Orthorhombic Ti4Co from first principles

Ti4Co was derived from Zr4Co (Ibam) by replacing Zr by Ti.

Structure relaxed by r2SCAN in the program VASP. Also run on that structure: HLE17 (VASP). Relaxed separately: PBEsol (VASP) and the machine-learned potential MACE-MPA-0.

Computing times, on virtual CPUs of a shared AMD EPYC server
Method | k-points | One run
r2SCAN (VASP) | 6×6×6 | not given
r2SCAN (GPAW) | 6×6×6 | 21 min on 8 CPUs
PBEsol (VASP) | 6×6×6 | not given
HLE17 (VASP) | 6×6×6 | not given
MACE-MPA-0 | n/a | under 1 s on 1 CPU
One run is the wall time to compute the 10-atom cell from scratch, at fixed geometry with those k-points, plus any analysis of its bands, orbitals and charges, which differs between methods.

A machine-learned potential finds that this structure, once disturbed, distorts and gains at least 8 meV per atom. The properties listed below are for a state with no moment on Co. HLE17 is the meta-GGA TPSS with its exchange raised by a quarter and its correlation halved, for band gaps. The density of states is a broadened average over interpolated bands, and can be 20% or more from the value at the Fermi level itself.

data_Ti4Co
_symmetry_space_group_name_H-M 'Ibam'
_symmetry_Int_Tables_number 72
_cell_length_a 5.318
_cell_length_b 12.165
_cell_length_c 4.903
_cell_angle_alpha 90
_cell_angle_beta 90
_cell_angle_gamma 90
loop_
_atom_site_label
_atom_site_fract_x
_atom_site_fract_y
_atom_site_fract_z
Co1 0 0 0.25
Ti1 0.3543 0.3138 0
Ti2 0.3379 0.0824 0

Property | Method and value
Formation energy (eV/atom) | r2SCAN gives −0.070, PBEsol gives −0.115, MACE-MPA-0 gives −0.106
Volume per atom (Å³) | r2SCAN gives 15.86, PBEsol gives 15.32, MACE-MPA-0 gives 15.44
Bulk modulus (GPa) | MACE-MPA-0 gives 109
Density of states at E_F (states/eV per atom) | r2SCAN gives 1.10, PBEsol gives 1.35, HLE17 gives 1.45

It has no band gap in r2SCAN, and the states at the Fermi level are mainly Ti d.

At 0 K, MACE-MPA-0 finds it unstable, with imaginary vibration in a supercell of 80 atoms (down to 32i cm⁻¹).